Relaxed structures: RuIr

Films of RuIr with (110) faces were cut to different thicknesses. Each has the bulk's composition, and bare surfaces. Indices refer to the conventional cell of the ordered crystal (P4/mmm). On the cubic axes of the simpler crystal in which Ru and Ir aren't told apart, (110) is of the type {100}. The in-plane lattice was held at the bulk's, and all atoms relaxed.

The (110) surface of RuIr (P4/mmm), 3.8 Å film, relaxed in PBE (Quantum ESPRESSO):
4
Lattice="3.8449 0 0 0 3.8319 0 0 0 14.9165" pbc="T T F"
Ir 1.922 0 6.606
Ru 0 1.916 6.606
Ru 0 0 8.31
Ir 1.922 1.916 8.311

The (110) surface of RuIr (P4/mmm), 5.7 Å film, relaxed in PBE (Quantum ESPRESSO):
6
Lattice="3.8449 0 0 0 3.8319 0 0 0 16.8331" pbc="T T F"
Ir 1.922 0 6.597
Ru 0 1.916 6.575
Ru 0 0 8.417
Ir 1.922 1.916 8.417
Ir 1.922 0 10.236
Ru 0 1.916 10.258

The (110) surface of RuIr (P4/mmm), 7.7 Å film, relaxed in PBE (Quantum ESPRESSO):
8
Lattice="3.8449 0 0 0 3.8319 0 0 0 18.7496" pbc="T T F"
Ir 1.922 0 6.592
Ru 0 1.916 6.577
Ru 0 0 8.338
Ir 1.922 1.916 8.385
Ir 1.922 0 10.364
Ru 0 1.916 10.412
Ru 0 0 12.172
Ir 1.922 1.916 12.157

The (110) surface of RuIr (P4/mmm), 9.6 Å film, relaxed in PBE (Quantum ESPRESSO):
10
Lattice="3.8449 0 0 0 3.8319 0 0 0 20.6662" pbc="T T F"
Ir 1.922 0 6.591
Ru 0 1.916 6.569
Ru 0 0 8.377
Ir 1.922 1.916 8.408
Ir 1.922 0 10.333
Ru 0 1.916 10.333
Ru 0 0 12.289
Ir 1.922 1.916 12.258
Ir 1.922 0 14.075
Ru 0 1.916 14.097
